Relaxed structures: CsAuO

In CsAuO, a fraction x of the Au atoms was replaced by Ag. Every composition used one cell of 12 atoms with 4 of these sites, and the atoms and the lattice relaxed.

CsAuO (I4/mmm), relaxed in PBEsol (our DFT code):
{"group": "I4/mmm", "cell": {"a": 10.089, "c": 6.148}, "sites": [["Au", "8h", 0.1461, 0.1461, 0], ["Cs", "8j", 0, 0.2996, 0.5], ["O", "8i", 0, 0.2829, 0]]}

CsAuO (I4/mmm), relaxed in r2SCAN+rVV10 (our DFT code):
{"group": "I4/mmm", "cell": {"a": 10.091, "c": 6.136}, "sites": [["Au", "8h", 0.1468, 0.1468, 0], ["Cs", "8j", 0, 0.2981, 0.5], ["O", "8i", 0, 0.2837, 0]]}

CsAuO (I4/mmm), relaxed in PBE+D3(BJ) (SIESTA):
{"group": "I4/mmm", "cell": {"a": 10.209, "c": 6.17}, "sites": [["Au", "8h", 0.1477, 0.1477, 0], ["Cs", "8j", 0, 0.2973, 0.5], ["O", "8i", 0, 0.2855, 0]]}

Cs4AgAu3O4 (Fmm2), relaxed in r2SCAN+rVV10 (our DFT code):
{"group": "Fmm2", "cell": {"a": 6.132, "b": 14.422, "c": 14.154}, "sites": [["Ag", "4a", 0, 0, 0.854], ["Au", "4a", 0, 0, 0.1479], ["Au", "8c", 0, 0.1449, 0.9989], ["Cs", "8c", 0, 0.1504, 0.352], ["Cs", "8c", 0, 0.1515, 0.6492], ["O", "8c", 0, 0.1402, 0.1423], ["O", "8c", 0, 0.143, 0.8567]]}

Cs4AgAu3O4 (Fmm2), relaxed in PBE+D3(BJ) (SIESTA):
{"group": "Fmm2", "cell": {"a": 6.166, "b": 14.612, "c": 14.307}, "sites": [["Ag", "4a", 0, 0, 0.853], ["Au", "4a", 0, 0, 0.1489], ["Au", "8c", 0, 0.1457, 0.9989], ["Cs", "8c", 0, 0.1505, 0.3522], ["Cs", "8c", 0, 0.151, 0.6489], ["O", "8c", 0, 0.1409, 0.1432], ["O", "8c", 0, 0.1437, 0.8558]]}

Cs2AgAuO2 (Fmmm), relaxed in r2SCAN+rVV10 (our DFT code):
{"group": "Fmmm", "cell": {"a": 6.128, "b": 14.059, "c": 14.568}, "sites": [["Ag", "8h", 0, 0.1466, 0], ["Au", "8i", 0, 0, 0.143], ["Cs", "16m", 0, 0.1484, 0.347], ["O", "16m", 0, 0.1435, 0.1413]]}

Cs2AgAuO2 (Fmmm), relaxed in PBE+D3(BJ) (SIESTA):
{"group": "Fmmm", "cell": {"a": 6.165, "b": 14.203, "c": 14.778}, "sites": [["Ag", "8h", 0, 0.1478, 0], ["Au", "8i", 0, 0, 0.1438], ["Cs", "16m", 0, 0.1481, 0.347], ["O", "16m", 0, 0.1445, 0.1419]]}

Cs4Ag3AuO4 (Fmm2), relaxed in r2SCAN+rVV10 (our DFT code):
{"group": "Fmm2", "cell": {"a": 6.128, "b": 14.192, "c": 14.439}, "sites": [["Ag", "4a", 0, 0, 0.8576], ["Ag", "8c", 0, 0.1447, 0.999], ["Au", "4a", 0, 0, 0.1437], ["Cs", "8c", 0, 0.1496, 0.3483], ["Cs", "8c", 0, 0.1504, 0.653], ["O", "8c", 0, 0.1422, 0.1417], ["O", "8c", 0, 0.1442, 0.8574]]}

Cs4Ag3AuO4 (Fmm2), relaxed in PBE+D3(BJ) (SIESTA):
{"group": "Fmm2", "cell": {"a": 6.166, "b": 14.359, "c": 14.634}, "sites": [["Ag", "4a", 0, 0, 0.8568], ["Ag", "8c", 0, 0.1458, 0.999], ["Au", "4a", 0, 0, 0.1447], ["Cs", "8c", 0, 0.1497, 0.3483], ["Cs", "8c", 0, 0.1502, 0.6529], ["O", "8c", 0, 0.143, 0.1424], ["O", "8c", 0, 0.145, 0.8568]]}

CsAgO (I4/mmm), relaxed in r2SCAN+rVV10 (our DFT code):
{"group": "I4/mmm", "cell": {"a": 10.131, "c": 6.13}, "sites": [["Ag", "8h", 0.1428, 0.1428, 0], ["Cs", "8j", 0, 0.3036, 0.5], ["O", "8i", 0, 0.2856, 0]]}

CsAgO (I4/mmm), relaxed in PBE+D3(BJ) (SIESTA):
{"group": "I4/mmm", "cell": {"a": 10.268, "c": 6.161}, "sites": [["Ag", "8h", 0.1437, 0.1437, 0], ["Cs", "8j", 0, 0.3041, 0.5], ["O", "8i", 0, 0.2868, 0]]}
